Relaxed structures: In2GeSTe2

In In2GeSTe2, every Ge atom was replaced by Si or Sn. Each began in the structure of In2GeSTe2, and the atoms and the lattice relaxed within its symmetry.

In2GeSTe2 (P3m1), relaxed in AM05 (VASP):
{"group": "P3m1", "cell": {"a": 4.166, "c": 10.323}, "sites": [["Ge", "1b", "1/3", "2/3", 0.981], ["In", "1a", 0, 0, 0.3347], ["In", "1c", "2/3", "1/3", 0.7004], ["S", "1a", 0, 0, 0.8312], ["Te", "1b", "1/3", "2/3", 0.5201], ["Te", "1c", "2/3", "1/3", 0.1326]]}

In2GeSTe2 (P3m1), relaxed in SOGGA11 (VASP) (doubtful: it relaxed to a cell whose proportions differ from the given one's by over 8%):
{"group": "P3m1", "cell": {"a": 4.189, "c": 9.921}, "sites": [["Ge", "1b", "1/3", "2/3", 0.9746], ["In", "1a", 0, 0, 0.3283], ["In", "1c", "2/3", "1/3", 0.7041], ["S", "1a", 0, 0, 0.8423], ["Te", "1b", "1/3", "2/3", 0.5142], ["Te", "1c", "2/3", "1/3", 0.1365]]}

In2GeSTe2 (P3m1), relaxed in LDA (CP2K):
{"group": "P3m1", "cell": {"a": 4.142, "c": 10.15}, "sites": [["Ge", "1b", "1/3", "2/3", 0.9806], ["In", "1a", 0, 0, 0.3346], ["In", "1c", "2/3", "1/3", 0.7004], ["S", "1a", 0, 0, 0.8334], ["Te", "1b", "1/3", "2/3", 0.5146], ["Te", "1c", "2/3", "1/3", 0.1364]]}

In2SiSTe2 (P3m1), unstable to distortion according to a learned potential, relaxed in AM05 (VASP):
{"group": "P3m1", "cell": {"a": 4.078, "c": 10.48}, "sites": [["In", "1a", 0, 0, 0.3333], ["In", "1c", "2/3", "1/3", 0.7063], ["S", "1a", 0, 0, 0.8407], ["Si", "1b", "1/3", "2/3", 0.9742], ["Te", "1b", "1/3", "2/3", 0.5305], ["Te", "1c", "2/3", "1/3", 0.115]]}

In2SiSTe2 (P3m1), unstable to distortion according to a learned potential, relaxed in SOGGA11 (VASP) (doubtful: it relaxed to a cell whose proportions differ from the given one's by over 8%):
{"group": "P3m1", "cell": {"a": 4.113, "c": 10.073}, "sites": [["In", "1a", 0, 0, 0.3267], ["In", "1c", "2/3", "1/3", 0.706], ["S", "1a", 0, 0, 0.8486], ["Si", "1b", "1/3", "2/3", 0.9748], ["Te", "1b", "1/3", "2/3", 0.5163], ["Te", "1c", "2/3", "1/3", 0.1276]]}

In2SiSTe2 (P3m1), unstable to distortion according to a learned potential, relaxed in LDA (CP2K) (doubtful: it relaxed to a cell whose proportions differ from the given one's by over 8%):
{"group": "P3m1", "cell": {"a": 4.075, "c": 10.192}, "sites": [["In", "1a", 0, 0, 0.3322], ["In", "1c", "2/3", "1/3", 0.7032], ["S", "1a", 0, 0, 0.8444], ["Si", "1b", "1/3", "2/3", 0.977], ["Te", "1b", "1/3", "2/3", 0.5165], ["Te", "1c", "2/3", "1/3", 0.1267]]}

In2SnSTe2 (P3m1), relaxed in AM05 (VASP):
{"group": "P3m1", "cell": {"a": 4.297, "c": 10.377}, "sites": [["In", "1a", 0, 0, 0.3361], ["In", "1c", "2/3", "1/3", 0.6897], ["S", "1a", 0, 0, 0.8392], ["Sn", "1b", "1/3", "2/3", 0.9735], ["Te", "1b", "1/3", "2/3", 0.4976], ["Te", "1c", "2/3", "1/3", 0.1639]]}

In2SnSTe2 (P3m1), relaxed in SOGGA11 (VASP):
{"group": "P3m1", "cell": {"a": 4.323, "c": 9.974}, "sites": [["In", "1a", 0, 0, 0.336], ["In", "1c", "2/3", "1/3", 0.6929], ["S", "1a", 0, 0, 0.8311], ["Sn", "1b", "1/3", "2/3", 0.9712], ["Te", "1b", "1/3", "2/3", 0.5115], ["Te", "1c", "2/3", "1/3", 0.1572]]}

In2SnSTe2 (P3m1), relaxed in LDA (CP2K):
{"group": "P3m1", "cell": {"a": 4.244, "c": 10.284}, "sites": [["In", "1a", 0, 0, 0.3383], ["In", "1c", "2/3", "1/3", 0.6895], ["S", "1a", 0, 0, 0.8311], ["Sn", "1b", "1/3", "2/3", 0.9758], ["Te", "1b", "1/3", "2/3", 0.5068], ["Te", "1c", "2/3", "1/3", 0.1585]]}

In2SnSTe2 (P3m1), held on the lattice of In2GeSTe2, relaxed in r2SCAN (our DFT code):
{"group": "P3m1", "cell": {"a": 4.158, "c": 10.958}, "sites": [["In", "1a", 0, 0, 0.3418], ["In", "1c", "2/3", "1/3", 0.6877], ["S", "1a", 0, 0, 0.8208], ["Sn", "1b", "1/3", "2/3", 0.9828], ["Te", "1b", "1/3", "2/3", 0.5124], ["Te", "1c", "2/3", "1/3", 0.1547]]}

In2SnSTe2 (P3m1), held on the lattice of In2GeSTe2, relaxed in AM05 (VASP):
{"group": "P3m1", "cell": {"a": 4.162, "c": 10.344}, "sites": [["In", "1a", 0, 0, 0.3377], ["In", "1c", "2/3", "1/3", 0.6883], ["S", "1a", 0, 0, 0.831], ["Sn", "1b", "1/3", "2/3", 0.9757], ["Te", "1b", "1/3", "2/3", 0.5096], ["Te", "1c", "2/3", "1/3", 0.1577]]}

In2SnSTe2 (P3m1), held on the lattice of In2GeSTe2, relaxed in SOGGA11 (VASP) (doubtful: it relaxed to a cell whose proportions differ from the given one's by over 8%):
{"group": "P3m1", "cell": {"a": 4.192, "c": 9.911}, "sites": [["In", "1a", 0, 0, 0.336], ["In", "1c", "2/3", "1/3", 0.693], ["S", "1a", 0, 0, 0.8306], ["Sn", "1b", "1/3", "2/3", 0.9715], ["Te", "1b", "1/3", "2/3", 0.5131], ["Te", "1c", "2/3", "1/3", 0.1559]]}

In2SnSTe2 (P3m1), held on the lattice of In2GeSTe2, relaxed in LDA (CP2K):
{"group": "P3m1", "cell": {"a": 4.144, "c": 10.14}, "sites": [["In", "1a", 0, 0, 0.338], ["In", "1c", "2/3", "1/3", 0.6899], ["S", "1a", 0, 0, 0.8293], ["Sn", "1b", "1/3", "2/3", 0.9759], ["Te", "1b", "1/3", "2/3", 0.5104], ["Te", "1c", "2/3", "1/3", 0.1566]]}
